Relaxed structures: Bi

Superlattices of Bi and In were built with (10-10) interfaces. Each has n planes of Bi and then n of In, and n was varied. Each stands free: its atoms and lattice relaxed, so the two kinds of layer share one in-plane lattice. The two pure crystals are given unstrained, in the same structure.

Bi (R-3m), relaxed in PBEsol (VASP):
{"group": "R-3m", "cell": {"a": 4.528, "c": 11.632}, "sites": [["Bi", "6c", 0, 0, 0.2367]]}

InBi (P21/m), 2 + 2 superlattice, relaxed in PBEsol (VASP):
{"group": "P2_1/m", "cell": {"a": 4.84, "b": 4.952, "c": 4.872, "beta": 90.14}, "sites": [["Bi", "2e", 0.2493, 0.75, 0.8993], ["In", "2e", 0.2511, 0.25, 0.5073]]}

InBi (P2/m), 3 + 3 superlattice, unstable to distortion according to a learned potential, relaxed in PBEsol (VASP):
{"group": "P2/m", "cell": {"a": 7.104, "b": 5.499, "c": 9.19, "beta": 103.26}, "sites": [["Bi", "2m", 0.0012, 0, 0.7512], ["Bi", "2n", 0.1796, 0.5, 0.4227], ["Bi", "2n", 0.1822, 0.5, 0.9253], ["In", "2m", 0.3426, 0, 0.5906], ["In", "2m", 0.3453, 0, 0.0934], ["In", "2n", 0.4984, 0.5, 0.7485]]}

InBi (P21/m), 4 + 4 superlattice, relaxed in PBEsol (VASP):
{"group": "P2_1/m", "cell": {"a": 4.578, "b": 5.219, "c": 9.64, "beta": 90.7}, "sites": [["Bi", "2e", 0.1594, 0.75, 0.2772], ["Bi", "2e", 0.3002, 0.25, 0.0221], ["In", "2e", 0.2361, 0.75, 0.7429], ["In", "2e", 0.3018, 0.25, 0.4936]]}

In (R-3m), relaxed in PBEsol (VASP):
{"group": "R-3m", "cell": {"a": 3.528, "c": 7.243}, "sites": [["In", "3b", 0, 0, 0.5]]}
